Relaxed structures: MoSeS

One point defect at a time was put into MoSeS: Mo vacancy (next to 6 Se); S-on-Mo antisite (next to 6 Se). The perfect cell has 36 atoms. Its lattice was held, and the atoms relaxed.

MoSeS (P-3m1), relaxed in r2SCAN+D3(BJ) (VASP):
{"group": "P-3m1", "cell": {"a": 3.233, "c": 25.344}, "sites": [["Mo", "2d", "1/3", "2/3", 0.1206], ["Mo", "2d", "1/3", "2/3", 0.6295], ["S", "2d", "1/3", "2/3", 0.8189], ["S", "2d", "1/3", "2/3", 0.9399], ["Se", "2d", "1/3", "2/3", 0.3041], ["Se", "2d", "1/3", "2/3", 0.4368]]}

MoSeS (P-3m1), relaxed in rev-vdW-DF2 (VASP):
{"group": "P-3m1", "cell": {"a": 3.232, "c": 25.364}, "sites": [["Mo", "2d", "1/3", "2/3", 0.1205], ["Mo", "2d", "1/3", "2/3", 0.6296], ["S", "2d", "1/3", "2/3", 0.8184], ["S", "2d", "1/3", "2/3", 0.9405], ["Se", "2d", "1/3", "2/3", 0.3033], ["Se", "2d", "1/3", "2/3", 0.4375]]}

A neutral Mo vacancy (next to 6 Se) in MoSeS (P-3m1), 36-atom cell, spin-polarized, relaxed in r2SCAN+D3(BJ) (VASP):
{"group": "P31m", "cell": {"a": 5.6, "c": 25.344}, "sites": [["Mo", "1a", 0, 0, 0.1208], ["Mo", "2b", "1/3", "2/3", 0.1208], ["Mo", "2b", "1/3", "2/3", 0.6288], ["Mo", "3c", 0, 0.3337, 0.8789], ["Mo", "3c", 0, 0.3338, 0.3713], ["S", "1a", 0, 0, 0.8184], ["S", "1a", 0, 0, 0.9394], ["S", "2b", "1/3", "2/3", 0.8183], ["S", "2b", "1/3", "2/3", 0.9394], ["S", "3c", 0, 0.3333, 0.1813], ["S", "3c", 0, 0.3333, 0.0603], ["Se", "1a", 0, 0, 0.305], ["Se", "1a", 0, 0, 0.4376], ["Se", "2b", "1/3", "2/3", 0.3049], ["Se", "2b", "1/3", "2/3", 0.4377], ["Se", "3c", 0, 0.33, 0.5635], ["Se", "3c", 0, 0.3304, 0.6945]]}

A neutral Mo vacancy (next to 6 Se) in MoSeS (P-3m1), 36-atom cell, spin-polarized, relaxed in rev-vdW-DF2 (VASP) (doubtful):
{"group": "P31m", "cell": {"a": 5.599, "c": 25.364}, "sites": [["Mo", "1a", 0, 0, 0.1207], ["Mo", "2b", "1/3", "2/3", 0.1207], ["Mo", "2b", "1/3", "2/3", 0.6288], ["Mo", "3c", 0, 0.3337, 0.8793], ["Mo", "3c", 0, 0.3339, 0.371], ["S", "1a", 0, 0, 0.8184], ["S", "1a", 0, 0, 0.9403], ["S", "2b", "1/3", "2/3", 0.8181], ["S", "2b", "1/3", "2/3", 0.9403], ["S", "3c", 0, 0.3333, 0.1817], ["S", "3c", 0, "1/3", 0.0596], ["Se", "1a", 0, 0, 0.3039], ["Se", "1a", 0, 0, 0.4378], ["Se", "2b", "1/3", "2/3", 0.3038], ["Se", "2b", "1/3", "2/3", 0.4383], ["Se", "3c", 0, 0.3164, 0.6949], ["Se", "3c", 0, 0.3164, 0.5632]]}

A neutral S-on-Mo antisite (next to 6 Se) in MoSeS (P-3m1), 36-atom cell, relaxed in r2SCAN+D3(BJ) (VASP):
36
Lattice="0 5.5997 0 -4.8494 -2.7998 0 0 0 25.3439" pbc="T T T"
S -3.261 -1.873 1.533
S -1.644 0.926 1.533
S -0.028 3.726 1.533
Mo -1.644 -0.94 3.066
Mo -3.261 1.86 3.066
Mo -0.028 1.86 3.066
S -3.261 -1.873 4.6
S -1.644 0.926 4.6
S -0.028 3.726 4.6
Se -1.653 -0.944 7.696
Se -3.269 1.854 7.696
Se -0.039 1.853 7.696
Mo -3.27 -1.878 9.375
Mo -1.654 0.921 9.382
Mo -0.037 3.72 9.375
Se -1.653 -0.949 11.058
Se -3.273 1.857 11.058
Se -0.035 1.856 11.06
Se -1.727 0.878 14.071
Se -3.175 3.616 14.286
Se -0.08 3.855 14.286
Mo -1.668 -0.767 15.959
S -4.182 -0.539 15.965
Mo -3.123 1.753 15.959
Se -3.172 3.615 17.635
Se -0.08 3.859 17.635
Se -1.729 0.878 17.847
S -1.644 -0.943 20.786
S -3.263 1.862 20.786
S -0.026 1.861 20.784
Mo -3.261 -1.873 22.321
Mo -1.644 0.926 22.316
Mo -0.027 3.726 22.321
S -1.644 -0.939 23.852
S -3.26 1.86 23.852
S -0.029 1.859 23.852

A neutral S-on-Mo antisite (next to 6 Se) in MoSeS (P-3m1), 36-atom cell, relaxed in rev-vdW-DF2 (VASP):
36
Lattice="0 5.5986 0 -4.8485 -2.7993 0 0 0 25.3636" pbc="T T T"
S -3.272 -1.88 1.521
S -1.656 0.919 1.521
S -0.04 3.719 1.521
Mo -1.656 -0.947 3.068
Mo -3.272 1.853 3.068
Mo -0.04 1.853 3.068
S -3.272 -1.88 4.616
S -1.656 0.919 4.616
S -0.04 3.719 4.616
Se -1.652 -0.943 7.675
Se -3.267 1.854 7.675
Se -0.038 1.854 7.675
Mo -3.268 -1.877 9.375
Mo -1.653 0.921 9.382
Mo -0.035 3.72 9.375
Se -1.651 -0.948 11.079
Se -3.271 1.857 11.079
Se -0.033 1.856 11.081
Se -1.708 0.889 14.058
Se -3.16 3.619 14.266
Se -0.07 3.866 14.266
Mo -1.657 -0.757 15.971
S -4.177 -0.536 15.98
Mo -3.108 1.757 15.971
Se -3.155 3.616 17.679
Se -0.07 3.872 17.679
Se -1.714 0.886 17.888
S -1.645 -0.943 20.796
S -3.264 1.86 20.796
S -0.028 1.859 20.795
Mo -3.262 -1.874 22.345
Mo -1.646 0.925 22.341
Mo -0.03 3.724 22.345
S -1.646 -0.941 23.891
S -3.262 1.858 23.891
S -0.031 1.857 23.891
